Crystal record: TaNbVN3 (I4mm)

The starting structure is that of NbN (Fm-3m), with 1/3 of the Nb replaced by V and 1/3 of the Nb replaced by Ta in one ordered arrangement.

Structure relaxed by PBEsol in the program VASP. Also run on that structure: LAK (VASP). Relaxed separately: the machine-learned potential PET-OMat-S.

Computing times, on virtual CPUs of a shared server
Method | k-points | One run
PBEsol (VASP) | 12×12×12 | 2.1 min on 1 CPU
LAK (VASP) | 12×12×12 | 96 s on 4 CPUs
PET-OMat-S | n/a | under 1 s on 1 CPU
One run is the wall time to compute the 6-atom cell from scratch, at fixed geometry with those k-points, plus any analysis of its bands, orbitals and charges, which differs between methods.

A machine-learned potential finds that this structure, once disturbed, distorts and gains at least 38 meV per atom. The density of states is a broadened average over interpolated bands, and can be 20% or more from the value at the Fermi level itself.

The crystal is tetragonal (I4mm). Its primitive cell in extended XYZ format, in Å:
6
Lattice="0 -3.0445 0 -3.0445 0 0 1.5223 -1.5223 -6.4404" pbc="T T T"
N -1.522 -1.522 -6.405
N -1.522 -1.522 -2.13
N 0 -3.045 -4.345
V -1.522 -1.522 -0.057
Nb 0 -3.045 -2.043
Ta -1.522 -1.522 -4.342

At 0 K, PET-OMat-S finds it unstable, with imaginary vibration at the zone centre (down to 54i cm⁻¹).

Property | PBEsol | PET-OMat-S | LAK
Formation energy (eV/atom) | −1.153 | −0.974 | n/a
Volume per atom (Å³) | 9.95 | 10.43 | n/a
Density of states at E_F (states/eV per atom) | 0.63 | n/a | 0.56

It has no band gap in PBEsol.